Relaxed structures from a DFT study of B on F's site in MgF2 (P42/mnm)

They can include metastable forms and reference structures, such as a clean host or a free molecule. Learned potentials proposed many of the starting structures, and made any amorphous part.

A periodic cell (BF51Mg26, charge +2), relaxed in DD-RSH-CAM:
78
Lattice="9.2388 0 -3.0447 0 4.6194 -9.1341 4.6194 9.2388 0" pbc="T T T"
F 10.128 12.847 -10.798
F 8.387 5.575 -10.687
Mg 6.987 7.033 -10.682
F 10.065 8.389 -10.688
Mg 11.558 11.423 -10.743
F 8.319 10.257 -10.64
F 10.672 6.043 -9.172
F 7.498 3.435 -9.135
Mg 5.699 4.357 -9.126
Mg 9.249 4.69 -9.123
B 2.782 5.098 -9.101
F 6.182 6.108 -9.148
F 3.124 7.904 -9.132
F 7.846 7.926 -9.142
Mg 4.626 9.262 -9.139
Mg 9.216 9.303 -9.133
F 6.064 10.695 -9.128
F 10.647 10.687 -9.137
F 7.515 12.896 -9.095
Mg 4.59 13.767 -9.123
F 3.668 5.422 -7.987
F 8.321 5.563 -7.624
Mg 11.542 6.936 -7.613
Mg 6.981 7.037 -7.602
Mg 2.22 7.08 -7.593
F 5.522 8.353 -7.635
F 10.123 8.366 -7.644
F 3.747 10.149 -7.586
F 12.979 10.138 -7.624
F 8.335 10.241 -7.623
F 5.52 3.599 -7.457
Mg 11.574 11.426 -7.522
Mg 6.82 11.505 -7.516
F 5.381 12.852 -7.528
F 5.974 6.017 -6.17
F 3.156 3.248 -6.091
F 7.816 3.188 -6.076
Mg 9.194 4.63 -6.103
F 10.64 5.996 -6.125
F 3.218 7.822 -6.119
F 7.804 7.882 -6.08
Mg 4.638 9.195 -6.077
Mg 9.229 9.248 -6.109
Mg 4.645 4.545 -5.99
F 6.022 10.597 -6.026
F 10.667 10.585 -6.034
F 0.835 3.695 -4.583
F 3.711 5.505 -4.582
F 8.293 5.564 -4.606
Mg 6.888 6.934 -4.603
Mg 11.541 6.904 -4.619
F 5.499 8.311 -4.557
F 10.129 8.293 -4.622
F 8.348 10.154 -4.553
F 8.381 0.914 -4.513
Mg 2.287 2.304 -4.54
Mg 6.931 2.278 -4.529
F 5.505 3.658 -4.517
F 10.055 3.721 -4.55
Mg 9.265 9.158 -3.15
F 7.811 3.264 -3.062
Mg 9.159 4.701 -3.07
F 6.007 5.987 -3.106
F 10.635 5.986 -3.099
F 3.189 7.842 -3.068
F 12.422 7.795 -3.057
F 1.428 1.394 -2.993
F 6.002 1.373 -2.968
F 3.198 3.2 -3.015
Mg 4.598 4.609 -3.032
F 7.78 7.867 -3.037
Mg 4.608 9.229 -3.036
Mg 6.815 6.887 -1.615
Mg 2.221 2.439 -1.534
F 5.519 3.733 -1.505
F 3.729 5.531 -1.522
F 5.445 8.259 -1.549
F 3.622 0.799 -1.116

A periodic cell (BF51Mg26, charge +1, net moment 1 μB), relaxed in DD-RSH-CAM:
78
Lattice="9.2388 0 -3.0447 0 4.6194 -9.1341 4.6194 9.2388 0" pbc="T T T"
F 10.151 8.32 -10.673
F 8.271 5.347 -10.579
Mg 6.936 6.879 -10.64
F 8.339 10.129 -10.636
Mg 11.467 11.49 -10.6
F 10.122 12.951 -10.645
F 7.853 7.799 -9.15
Mg 4.622 4.632 -9.135
F 6.011 6.037 -9.121
F 10.648 6.055 -9.143
F 3.211 7.825 -9.121
Mg 4.637 9.242 -9.137
Mg 9.247 9.199 -9.127
F 10.635 10.611 -9.086
F 6.008 10.696 -9.114
F 12.451 12.403 -9.112
F 7.816 12.469 -9.124
Mg 9.24 4.619 -9.038
Mg 4.619 13.352 -8.844
F 5.514 3.725 -7.602
F 3.66 5.542 -7.644
F 8.326 5.532 -7.587
Mg 6.93 6.942 -7.611
Mg 2.351 6.999 -7.558
Mg 11.565 6.968 -7.602
F 10.169 8.342 -7.602
F 5.533 8.353 -7.63
F 3.707 10.139 -7.615
F 8.379 10.11 -7.606
F 13.004 10.136 -7.581
Mg 7.029 11.488 -7.579
Mg 11.564 11.545 -7.588
F 0.979 3.585 -7.384
F 3.273 3.21 -6.089
F 7.825 3.246 -6.06
Mg 4.6 4.676 -6.111
Mg 9.237 4.666 -6.088
F 6.021 6.046 -6.107
F 10.639 6.074 -6.121
F 7.86 7.828 -6.094
F 3.232 7.871 -6.074
Mg 9.274 9.222 -6.073
Mg 4.646 9.267 -6.111
F 6.092 10.6 -6.082
F 10.715 10.641 -6.031
Mg 2.349 2.317 -4.606
Mg 6.822 2.471 -4.563
F 5.51 3.822 -4.57
F 10.227 3.888 -4.622
F 8.313 5.526 -4.553
F 3.722 5.589 -4.575
Mg 6.954 6.928 -4.584
Mg 11.493 6.874 -4.574
F 5.555 8.301 -4.627
F 8.393 10.156 -4.577
F 8.737 1.263 -4.536
F 0.918 3.719 -4.527
F 10.153 8.321 -4.547
F 1.499 1.369 -3.124
F 6.09 1.405 -3.088
F 3.278 3.272 -3.132
Mg 4.744 9.16 -3.138
F 7.879 3.186 -3.045
Mg 9.241 4.646 -3.047
Mg 4.631 4.7 -3.048
F 10.597 6.019 -3.016
F 6.035 6.066 -3.033
F 12.36 7.713 -3.021
F 3.234 7.885 -2.991
F 7.817 7.86 -3.033
Mg 9.245 9.246 -3.044
Mg 2.449 2.465 -1.628
F 3.747 0.955 -1.532
F 5.534 3.724 -1.54
F 3.701 5.514 -1.514
Mg 6.964 6.921 -1.516
F 5.454 8.296 -1.481
B 0.583 1.451 -0.646

A periodic cell (BF51Mg26, net moment 2 μB), relaxed in DD-RSH-CAM:
78
Lattice="9.2388 0 -3.0447 0 4.6194 -9.1341 4.6194 9.2388 0" pbc="T T T"
Mg 6.919 6.915 -10.658
F 8.328 10.139 -10.652
F 8.201 5.414 -10.64
F 10.182 8.393 -10.628
Mg 11.485 11.484 -10.616
F 10.123 12.94 -10.647
Mg 9.245 4.631 -9.154
Mg 4.634 4.649 -9.133
B 1.328 5.956 -9.139
F 6.016 6.054 -9.125
F 10.675 6.058 -9.081
F 7.841 7.819 -9.146
F 3.314 7.923 -9.138
Mg 9.224 9.233 -9.123
Mg 4.67 9.281 -9.132
F 10.622 10.63 -9.097
F 6.053 10.652 -9.14
F 12.429 12.426 -9.127
F 7.809 12.507 -9.139
F 5.531 3.728 -7.616
F 8.324 5.516 -7.623
F 3.785 5.581 -7.588
Mg 6.936 6.936 -7.611
Mg 11.555 6.937 -7.579
F 10.137 8.341 -7.603
F 5.55 8.363 -7.594
F 3.72 10.137 -7.588
F 8.326 10.148 -7.617
F 12.975 10.16 -7.59
Mg 6.935 11.564 -7.622
Mg 11.553 11.55 -7.602
F 5.422 12.833 -7.598
Mg 2.451 7.071 -7.51
F 3.221 3.243 -6.12
F 7.842 3.197 -6.077
Mg 4.647 4.633 -6.09
Mg 9.222 4.613 -6.11
F 6.047 6.04 -6.086
F 10.624 6.009 -6.107
F 7.843 7.84 -6.094
Mg 9.24 9.247 -6.093
Mg 4.665 9.28 -6.06
F 6.06 10.649 -6.099
F 10.624 10.661 -6.099
F 3.266 7.89 -6
Mg 2.324 2.329 -4.61
Mg 6.921 2.291 -4.573
F 0.902 3.723 -4.588
F 5.559 3.733 -4.578
F 10.185 3.774 -4.601
F 8.331 5.516 -4.573
F 3.753 5.552 -4.574
Mg 6.947 6.945 -4.571
Mg 11.486 6.863 -4.588
F 10.124 8.318 -4.573
F 12.826 10.035 -4.585
F 8.351 10.155 -4.579
F 5.551 8.355 -4.548
F 1.447 1.446 -3.104
F 6.015 1.41 -3.053
F 3.274 3.272 -3.142
Mg 4.67 4.663 -3.067
F 6.065 6.029 -3.059
Mg 9.244 9.237 -3.053
F 7.873 3.167 -3.047
Mg 9.231 4.605 -3.048
F 10.595 5.986 -3.039
F 12.319 7.691 -3.038
F 3.195 7.813 -3.027
F 7.835 7.85 -3.037
Mg 13.615 8.997 -3.045
Mg 4.639 9.254 -3.023
Mg 2.453 2.454 -1.632
F 3.783 0.958 -1.549
F 5.554 3.739 -1.544
F 3.724 5.518 -1.541
Mg 6.937 6.938 -1.53
F 5.429 8.213 -1.538

A periodic cell (BF51Mg26, charge -1, net moment 3 μB), relaxed in DD-RSH-CAM:
78
Lattice="9.2388 0 -3.0447 0 4.6194 -9.1341 4.6194 9.2388 0" pbc="T T T"
Mg 6.927 6.908 -10.659
F 8.338 10.124 -10.658
F 8.101 5.342 -10.574
Mg 11.504 11.5 -10.626
F 10.129 12.943 -10.642
F 10.3 8.545 -10.499
Mg 9.239 4.628 -9.166
Mg 4.596 4.658 -9.131
F 10.66 6.035 -9.062
F 5.986 6.074 -9.111
B 0.993 6.301 -9.142
F 7.854 7.823 -9.14
F 3.363 7.889 -9.131
Mg 4.666 9.271 -9.129
Mg 9.227 9.279 -9.109
F 6.061 10.638 -9.137
F 10.606 10.703 -9.071
F 12.457 12.402 -9.106
F 7.839 12.454 -9.134
F 5.541 3.745 -7.612
F 8.31 5.515 -7.63
F 3.779 5.558 -7.567
Mg 6.933 6.937 -7.615
Mg 2.385 7.011 -7.566
F 5.576 8.373 -7.587
F 10.155 8.374 -7.597
F 3.734 10.142 -7.586
F 8.312 10.144 -7.595
F 12.959 10.13 -7.601
Mg 6.924 11.564 -7.615
Mg 11.56 11.56 -7.592
F 5.437 12.835 -7.59
F 3.219 3.229 -6.111
F 7.858 3.202 -6.074
Mg 4.642 4.629 -6.088
Mg 9.236 4.654 -6.127
F 6.056 6.03 -6.082
F 10.609 6.085 -6.14
F 7.859 7.821 -6.091
Mg 9.249 9.244 -6.086
Mg 4.654 9.254 -6.065
F 6.053 10.643 -6.088
F 10.604 10.685 -6.105
F 3.287 7.84 -6.034
F 10.309 3.923 -4.733
F 12.732 9.955 -4.665
Mg 2.323 2.324 -4.59
Mg 6.939 2.284 -4.565
F 0.908 3.729 -4.598
F 5.54 3.716 -4.595
F 3.744 5.523 -4.564
F 8.348 5.498 -4.569
Mg 2.327 6.946 -4.566
Mg 6.968 6.911 -4.562
Mg 11.511 6.87 -4.585
F 5.557 8.329 -4.56
F 10.134 8.321 -4.571
F 8.35 10.138 -4.582
F 1.432 1.406 -3.132
F 6.004 1.41 -3.056
F 3.286 3.217 -3.118
Mg 4.666 4.622 -3.057
F 6.056 6.012 -3.062
F 3.224 7.781 -3.056
Mg 13.694 9.065 -3.055
F 7.738 3.262 -3.047
Mg 9.343 4.449 -3.05
F 10.621 5.989 -3.041
F 12.373 7.712 -3.042
F 7.842 7.839 -3.044
Mg 4.64 9.231 -3.024
Mg 9.253 9.232 -3.048
F 3.782 0.933 -1.563
Mg 2.392 2.387 -1.579
F 5.455 8.203 -1.551
F 5.553 3.735 -1.525
F 3.736 5.516 -1.544
Mg 6.954 6.913 -1.537

A periodic cell (BF51Mg26, charge -2, net moment 2 μB), relaxed in DD-RSH-CAM:
78
Lattice="9.2388 0 -3.0447 0 4.6194 -9.1341 4.6194 9.2388 0" pbc="T T T"
Mg 6.99 6.948 -10.659
F 8.371 10.19 -10.595
Mg 11.515 11.507 -10.629
F 10.15 12.965 -10.637
F 8.081 5.287 -10.486
F 10.345 8.595 -10.432
Mg 9.232 4.588 -9.145
Mg 4.61 4.662 -9.128
F 10.623 6.022 -9.097
F 5.996 6.075 -9.087
F 3.288 7.833 -9.099
F 7.874 7.839 -9.108
Mg 4.604 9.235 -9.117
Mg 9.252 9.308 -9.086
F 6.038 10.634 -9.13
F 10.61 10.745 -9.052
F 7.848 12.445 -9.121
F 12.499 12.359 -9.083
Mg 2.183 6.93 -7.685
F 5.557 3.765 -7.619
F 3.697 5.499 -7.598
F 8.322 5.503 -7.618
Mg 6.947 6.938 -7.611
F 5.577 8.369 -7.587
F 10.193 8.394 -7.601
F 3.72 10.122 -7.584
F 8.318 10.14 -7.574
F 12.958 10.079 -7.619
Mg 6.919 11.549 -7.617
Mg 11.572 11.551 -7.551
F 5.487 12.888 -7.605
F 10.588 6.161 -6.185
F 3.222 3.193 -6.12
F 7.934 3.205 -6.103
Mg 4.635 4.611 -6.094
Mg 9.296 4.668 -6.128
F 6.045 6.048 -6.092
F 3.28 7.777 -6.09
F 7.887 7.818 -6.093
Mg 4.629 9.211 -6.081
Mg 9.316 9.257 -6.074
F 6.033 10.638 -6.094
F 10.642 10.68 -6.112
F 10.522 4.075 -4.841
F 12.678 9.758 -4.755
F 5.548 3.707 -4.659
Mg 2.35 2.302 -4.587
F 0.952 3.732 -4.608
F 3.733 5.466 -4.571
F 8.371 5.504 -4.596
Mg 2.352 6.922 -4.611
Mg 6.988 6.902 -4.568
Mg 11.549 6.854 -4.593
F 5.581 8.316 -4.59
F 10.168 8.318 -4.555
F 8.364 10.112 -4.581
Mg 7.307 2.333 -4.403
F 1.428 1.378 -3.156
B 9.69 2.082 -3.202
F 3.329 3.131 -3.11
Mg 4.753 4.526 -3.057
F 6.045 6.048 -3.057
F 3.298 7.695 -3.108
F 7.871 7.83 -3.051
Mg 4.652 9.177 -3.053
Mg 13.748 9.168 -3.062
F 6.085 1.412 -3.034
Mg 9.268 4.418 -3.042
F 10.623 6.015 -3.031
F 12.446 7.711 -3.029
Mg 9.291 9.262 -3.044
F 7.313 3.68 -2.904
F 3.741 0.901 -1.543
Mg 2.28 2.367 -1.541
F 3.755 5.498 -1.548
Mg 6.964 6.916 -1.527
F 5.53 8.251 -1.54
F 5.443 3.656 -1.412

A periodic cell (BF51Mg26, charge -3, net moment 1 μB), relaxed in DD-RSH-CAM:
78
Lattice="9.2388 0 -3.0447 0 4.6194 -9.1341 4.6194 9.2388 0" pbc="T T T"
Mg 7.285 6.933 -10.819
F 8.366 10.158 -10.619
Mg 11.54 11.541 -10.61
F 10.131 12.951 -10.641
F 7.943 5.151 -10.341
F 10.477 8.682 -10.307
Mg 9.24 4.564 -9.128
Mg 4.597 4.684 -9.132
F 10.609 6.027 -9.09
F 3.3 7.829 -9.075
F 7.915 7.825 -9.112
Mg 4.621 9.215 -9.12
Mg 9.25 9.326 -9.067
F 6.045 10.633 -9.131
F 7.834 12.436 -9.122
F 5.943 6.058 -9.018
F 10.569 10.808 -9.04
F 12.532 12.292 -9.03
Mg 2.092 6.978 -7.711
F 5.525 3.766 -7.621
F 3.628 5.493 -7.615
F 8.32 5.502 -7.609
Mg 6.931 6.93 -7.646
F 5.596 8.391 -7.573
F 10.196 8.402 -7.59
F 3.739 10.145 -7.591
F 8.296 10.135 -7.563
F 12.949 10.064 -7.631
Mg 6.895 11.548 -7.61
F 5.469 12.873 -7.59
Mg 11.549 11.553 -7.534
F 10.573 6.208 -6.205
F 3.174 3.201 -6.126
F 7.931 3.208 -6.101
Mg 4.576 4.642 -6.126
Mg 9.287 4.694 -6.14
F 6.042 6.048 -6.092
F 3.324 7.761 -6.081
F 7.883 7.811 -6.107
Mg 4.627 9.218 -6.087
Mg 9.308 9.236 -6.064
F 6.033 10.637 -6.063
F 10.6 10.668 -6.135
F 10.588 4.13 -4.937
F 12.641 9.78 -4.886
F 5.452 3.641 -4.789
F 0.958 3.735 -4.595
F 3.73 5.461 -4.576
F 8.404 5.531 -4.597
Mg 11.587 6.837 -4.618
Mg 2.373 6.914 -4.628
Mg 6.993 6.898 -4.579
F 5.605 8.327 -4.598
F 8.342 10.095 -4.58
Mg 2.367 2.318 -4.545
F 10.161 8.306 -4.544
Mg 7.303 2.305 -4.42
F 1.396 1.406 -3.125
F 6.067 1.388 -3.055
B 9.507 2.173 -3.068
F 3.38 3.103 -3.083
F 7.063 3.732 -3.074
Mg 4.93 4.388 -3.056
F 6.042 6.068 -3.073
F 3.322 7.669 -3.122
F 12.442 7.738 -3.051
F 7.874 7.826 -3.053
Mg 4.662 9.16 -3.078
Mg 13.697 9.257 -3.059
Mg 9.397 4.447 -3.046
F 10.665 6.029 -3.031
Mg 9.277 9.278 -3.026
F 5.532 8.264 -1.559
F 3.683 0.873 -1.528
F 3.797 5.487 -1.545
Mg 6.953 6.915 -1.532
Mg 2.144 2.413 -1.447
F 5.505 3.625 -1.339

A periodic cell (BF51Mg26, charge -4), relaxed in DD-RSH-CAM:
78
Lattice="9.2388 0 -3.0447 0 4.6194 -9.1341 4.6194 9.2388 0" pbc="T T T"
Mg 7.587 6.894 -10.874
F 8.369 10.133 -10.635
Mg 11.551 11.589 -10.593
F 10.11 12.95 -10.629
F 10.584 8.816 -10.324
F 7.856 5.145 -10.182
Mg 9.242 4.568 -9.101
Mg 4.554 4.69 -9.136
F 7.917 7.826 -9.087
Mg 4.559 9.237 -9.109
Mg 9.267 9.323 -9.092
F 6.035 10.642 -9.131
F 7.818 12.417 -9.138
F 10.595 6.016 -9.032
F 3.252 7.838 -9.047
F 10.537 10.858 -9.035
F 12.553 12.272 -8.997
F 5.834 6.062 -8.903
Mg 2.001 6.972 -7.696
F 5.493 3.78 -7.633
F 3.548 5.471 -7.625
F 8.318 5.5 -7.555
Mg 6.911 6.933 -7.649
F 5.587 8.418 -7.56
F 10.193 8.387 -7.619
F 8.269 10.106 -7.594
F 12.942 10.054 -7.636
F 3.741 10.183 -7.568
Mg 6.884 11.525 -7.621
F 5.462 12.867 -7.585
Mg 11.511 11.575 -7.522
F 3.151 3.194 -6.163
Mg 4.53 4.682 -6.155
F 10.559 6.243 -6.177
F 10.543 10.628 -6.23
F 7.934 3.2 -6.118
Mg 9.311 4.691 -6.101
F 6.023 6.068 -6.084
F 3.319 7.76 -6.068
F 7.882 7.802 -6.102
Mg 4.617 9.217 -6.084
Mg 9.295 9.215 -6.084
F 6.028 10.635 -6.067
F 12.573 9.681 -4.953
F 5.398 3.674 -4.873
F 10.664 4.181 -4.915
Mg 2.402 2.326 -4.569
F 0.975 3.739 -4.571
F 3.667 5.471 -4.636
F 8.416 5.516 -4.575
Mg 2.371 6.905 -4.614
Mg 6.997 6.876 -4.577
Mg 11.61 6.913 -4.603
F 5.612 8.316 -4.605
F 10.152 8.302 -4.556
F 8.349 10.085 -4.6
Mg 7.612 2.242 -4.378
F 3.358 7.641 -3.152
F 6.043 10.615 -3.199
B 9.509 2.159 -3.063
F 3.418 3.083 -3.117
F 6.962 3.619 -3.104
Mg 5.072 4.221 -3.084
F 6.051 6.017 -3.084
F 7.866 7.808 -3.058
Mg 4.673 9.158 -3.097
Mg 13.817 9.25 -3.095
F 6.114 1.317 -3.045
Mg 9.576 4.428 -3.025
F 10.681 6.09 -3.02
F 12.459 7.806 -3.014
Mg 9.303 9.294 -3.03
F 5.544 8.241 -1.578
F 3.66 0.851 -1.548
Mg 6.954 6.872 -1.548
Mg 2.04 2.365 -1.449
F 3.752 5.586 -1.436
F 5.457 3.694 -1.3

A periodic cell (BF51Mg26, charge +3, net moment 1 μB), relaxed in DD-RSH-CAM:
78
Lattice="9.2388 0 -3.0447 0 4.6194 -9.1341 4.6194 9.2388 0" pbc="T T T"
Mg 6.877 7.096 -10.674
F 10.053 8.398 -10.685
Mg 11.461 11.327 -10.711
F 8.269 10.214 -10.622
F 10.292 12.97 -10.647
F 8.122 5.35 -10.524
F 10.666 6.103 -9.219
Mg 4.6 9.3 -9.151
Mg 6.519 4.525 -9.128
Mg 9.415 4.629 -9.13
B 2.909 4.985 -9.123
F 5.977 6.268 -9.146
F 3.056 7.841 -9.149
F 7.835 7.887 -9.146
Mg 9.186 9.277 -9.11
F 10.617 10.623 -9.105
F 6.027 10.731 -9.129
F 12.416 12.375 -9.143
F 7.63 12.854 -9.115
F 3.472 5.503 -7.976
F 8.089 5.375 -7.824
F 0.866 3.715 -7.633
F 5.693 3.736 -7.603
Mg 11.561 6.942 -7.58
Mg 6.899 7.099 -7.606
F 10.13 8.347 -7.63
F 5.504 8.432 -7.624
F 3.656 10.057 -7.599
F 12.973 10.104 -7.565
F 8.309 10.189 -7.603
Mg 2.297 7.255 -7.485
Mg 11.55 11.369 -7.521
Mg 6.865 11.486 -7.54
F 3.217 3.243 -6.152
F 10.548 5.999 -6.169
F 5.958 6.074 -6.181
F 7.824 3.139 -6.075
Mg 4.724 4.538 -6.063
Mg 9.128 4.6 -6.115
F 7.831 7.843 -6.103
Mg 9.233 9.223 -6.081
F 3.269 7.863 -6.019
Mg 4.651 9.254 -6.039
F 10.623 10.601 -6.024
F 5.996 10.675 -6.043
Mg 2.342 2.289 -4.572
F 0.904 3.735 -4.556
F 10.03 3.75 -4.559
F 3.71 5.507 -4.649
F 8.234 5.533 -4.626
Mg 11.459 6.839 -4.626
Mg 6.898 6.966 -4.601
F 10.139 8.286 -4.588
F 8.346 0.881 -4.451
Mg 6.909 2.274 -4.528
F 5.552 3.703 -4.548
F 5.558 8.376 -4.532
F 8.344 10.113 -4.522
F 3.256 3.238 -3.112
Mg 4.602 4.671 -3.095
Mg 9.09 4.688 -3.067
F 10.524 5.98 -3.091
F 5.98 6.052 -3.111
Mg 9.321 9.136 -3.079
F 5.969 1.41 -2.963
F 1.429 1.453 -2.976
F 7.816 3.21 -3.036
F 12.362 7.639 -3.047
F 3.206 7.795 -3.013
F 7.833 7.853 -2.986
Mg 13.624 9.005 -3.025
Mg 4.622 9.232 -3.005
Mg 2.261 2.599 -1.662
Mg 6.817 6.886 -1.611
F 5.489 3.818 -1.532
F 3.634 5.47 -1.547
F 5.476 8.317 -1.478
F 3.458 0.87 -1.144

A periodic cell (BF51Mg26, charge -4), relaxed in HSE06:
78
Lattice="9.2388 0 -3.0447 0 4.6194 -9.1341 4.6194 9.2388 0" pbc="T T T"
Mg 7.529 6.943 -10.86
F 8.372 10.147 -10.632
Mg 11.54 11.574 -10.607
F 10.109 12.975 -10.639
F 10.629 8.82 -10.336
F 7.804 5.119 -10.237
Mg 9.225 4.579 -9.129
Mg 4.541 4.697 -9.135
F 3.277 7.776 -9.072
F 7.943 7.824 -9.065
Mg 4.587 9.184 -9.123
Mg 9.281 9.311 -9.103
F 6.032 10.619 -9.144
F 7.839 12.415 -9.13
F 10.586 6.013 -9.029
F 10.51 10.876 -9.038
F 12.586 12.251 -9.012
F 5.82 6.085 -8.931
Mg 1.972 6.938 -7.716
F 5.527 3.799 -7.635
F 3.519 5.46 -7.609
F 8.291 5.485 -7.573
Mg 6.913 6.924 -7.643
F 5.614 8.418 -7.558
F 10.253 8.403 -7.619
F 12.894 10.037 -7.629
F 8.273 10.098 -7.585
F 3.739 10.163 -7.595
Mg 6.885 11.518 -7.623
F 5.473 12.874 -7.6
Mg 11.52 11.572 -7.524
F 3.182 3.187 -6.158
F 10.544 6.25 -6.186
F 10.546 10.659 -6.187
F 7.956 3.207 -6.132
Mg 4.551 4.661 -6.138
Mg 9.313 4.685 -6.103
F 6.001 6.063 -6.073
F 3.361 7.71 -6.085
F 7.901 7.8 -6.108
Mg 4.607 9.218 -6.085
Mg 9.314 9.212 -6.083
F 6.006 10.648 -6.062
F 5.457 3.626 -4.855
F 10.676 4.198 -4.885
F 12.524 9.66 -4.915
Mg 2.395 2.336 -4.561
F 0.993 3.753 -4.579
F 3.684 5.41 -4.571
F 8.413 5.542 -4.589
Mg 2.396 6.893 -4.617
Mg 6.998 6.894 -4.573
Mg 11.618 6.869 -4.602
F 5.625 8.34 -4.602
F 8.326 10.083 -4.605
F 10.168 8.307 -4.539
Mg 7.546 2.272 -4.388
F 1.391 1.391 -3.188
Mg 9.171 0.04 -3.085
F 6.065 1.432 -3.057
B 9.469 2.157 -3.054
F 3.423 3.073 -3.088
F 7.051 3.77 -3.111
Mg 5.04 4.27 -3.074
F 6.005 6.069 -3.082
F 3.398 7.614 -3.139
F 7.88 7.833 -3.054
Mg 4.662 9.17 -3.071
Mg 9.503 4.4 -3.042
F 10.65 6.08 -3.03
F 12.487 7.765 -3.025
Mg 9.294 9.326 -3.032
F 3.598 0.87 -1.541
F 3.793 5.51 -1.501
Mg 6.959 6.884 -1.547
F 5.555 8.263 -1.55
Mg 2.015 2.327 -1.422
F 5.545 3.619 -1.308
